Relaxed structures: Gd2O3

In Gd2O3, every Gd atom was replaced by Sc or La. Each began in the structure of Gd2O3, and the atoms and the lattice relaxed within its symmetry.

Sc2O3 (Ia-3), relaxed in PBE:
{"group": "Ia-3", "cell": {"a": 9.894}, "sites": [["O", "48e", 0.1085, 0.1545, 0.6188], ["Sc", "8b", 0.25, 0.25, 0.25], ["Sc", "24d", 0, 0.25, 0.4639]]}

La2O3 (Ia-3), held on the lattice of Gd2O3, relaxed in PBE:
{"group": "Ia-3", "cell": {"a": 10.853}, "sites": [["La", "8b", 0.25, 0.25, 0.25], ["La", "24d", 0, 0.25, 0.4746], ["O", "48e", 0.1089, 0.1478, 0.6233]]}

La2O3 (Ia-3), held on the lattice of Gd2O3, relaxed in r2SCAN:
{"group": "Ia-3", "cell": {"a": 10.801}, "sites": [["La", "8b", 0.25, 0.25, 0.25], ["La", "24d", 0, 0.25, 0.4749], ["O", "48e", 0.1087, 0.1477, 0.6236]]}
